Crystal record: FeCo2Ni (Cmmm)

The starting structure is that of Co (Fm-3m), with 1/4 of the Co replaced by Fe and 1/4 of the Co replaced by Ni in one ordered arrangement.

How was it computed?
The geometry is from PBE (VASP, 450 eV cutoff) under symmetry constraints. Single-point runs followed with r2SCAN (VASP). Values from the machine-learned potential MACE-MPA-0 follow a separate relaxation.

Computing times, on virtual CPUs of a shared server
Method | k-points | One run
PBE (VASP) | 8×8×14 | 2.2 min on 1 CPU
r2SCAN (VASP) | 8×8×14 | 5.3 min on 2 CPUs
MACE-MPA-0 | n/a | under 1 s on 1 CPU
One run is the wall time to compute the 4-atom cell from scratch, at fixed geometry with those k-points, plus any analysis of its bands, orbitals and charges, which differs between methods.

The density of states is a broadened average over interpolated bands, and can be 20% or more from the value at the Fermi level itself. The Fermi velocity is from interpolated bands, which at times puts it 10 to 20% too low. Bulk FeCo2Ni was computed with parallel spins. At its relaxed geometry under PBE, the lower of two antiparallel starts ends about 80 meV per magnetic atom higher, and no other order was tried. The k-mesh alone can make changes of about 3% in the density of states, so its trend here is hardly resolved.

Where are the atoms?
The crystal is orthorhombic, Cmmm (No. 65), with a = 4.995 Å, b = 7.136 Å, c = 2.488 Å. Its sites are Fe 2a (0, 0, 0); Co 4f (1/4, 1/4, 1/2); Ni 2b (0, 1/2, 0).

What does the calculation predict?
Property | Method and value
Formation energy (eV/atom) | PBE gives 0.008, MACE-MPA-0 gives 0.027
Spin moment per atom (μB) | PBE gives 1.62, r2SCAN gives 1.78
Volume per atom (Å³) | PBE gives 11.09, MACE-MPA-0 gives 11.19
Bulk modulus (GPa) | MACE-MPA-0 gives 170
Density of states at E_F (states/eV per atom) | PBE gives 0.95, r2SCAN gives 0.78
Highest phonon at Γ (cm⁻¹) | PBE gives 283, MACE-MPA-0 gives 248
Mean Fermi velocity (10⁵ m/s) | PBE gives 2.9, r2SCAN gives 3.4

It has no band gap in PBE.

What is known of its stability?
At 0 K, PBE finds no imaginary vibration at the zone centre.